Relaxed structures: HfTiO4

In HfTiO4, every Ti atom was replaced by Zr or Sn. Each began in the structure of HfTiO4, and the atoms and the lattice relaxed within its symmetry.

HfTiO4 (P21/m), unstable to distortion according to a learned potential, relaxed in PBEsol (Quantum ESPRESSO):
{"group": "P2_1/m", "cell": {"a": 5.255, "b": 3.355, "c": 7.429, "beta": 104.11}, "sites": [["Hf", "2e", 0.257, 0.25, 0.8304], ["O", "2e", 0.0566, 0.75, 0.8644], ["O", "2e", 0.1093, 0.75, 0.367], ["O", "2e", 0.4172, 0.25, 0.607], ["O", "2e", 0.4414, 0.25, 0.1242], ["Ti", "2e", 0.2805, 0.25, 0.3354]]}

HfZrO4 (P21/m), relaxed in PBEsol (Quantum ESPRESSO):
{"group": "P2_1/m", "cell": {"a": 5.399, "b": 3.451, "c": 7.679, "beta": 104.4}, "sites": [["Hf", "2e", 0.2708, 0.25, 0.834], ["O", "2e", 0.0769, 0.75, 0.3676], ["O", "2e", 0.0811, 0.75, 0.8686], ["O", "2e", 0.4366, 0.25, 0.6184], ["O", "2e", 0.4372, 0.25, 0.1169], ["Zr", "2e", 0.2688, 0.25, 0.3335]]}

HfSnO4 (P21/m), relaxed in PBEsol (Quantum ESPRESSO):
{"group": "P2_1/m", "cell": {"a": 5.44, "b": 3.454, "c": 7.53, "beta": 100.96}, "sites": [["Hf", "2e", 0.2631, 0.25, 0.8435], ["O", "2e", 0.0796, 0.75, 0.3629], ["O", "2e", 0.0808, 0.75, 0.8705], ["O", "2e", 0.4278, 0.25, 0.6166], ["O", "2e", 0.4368, 0.25, 0.1199], ["Sn", "2e", 0.2717, 0.25, 0.3431]]}

HfSnO4 (P21/m), held on the lattice of HfTiO4, relaxed in PBEsol (Quantum ESPRESSO):
{"group": "P2_1/m", "cell": {"a": 5.256, "b": 3.355, "c": 7.428, "beta": 104.1}, "sites": [["Hf", "2e", 0.2669, 0.25, 0.8392], ["O", "2e", 0.0722, 0.75, 0.3795], ["O", "2e", 0.0728, 0.75, 0.8788], ["O", "2e", 0.4415, 0.25, 0.6192], ["O", "2e", 0.4429, 0.25, 0.1212], ["Sn", "2e", 0.2702, 0.25, 0.3406]]}
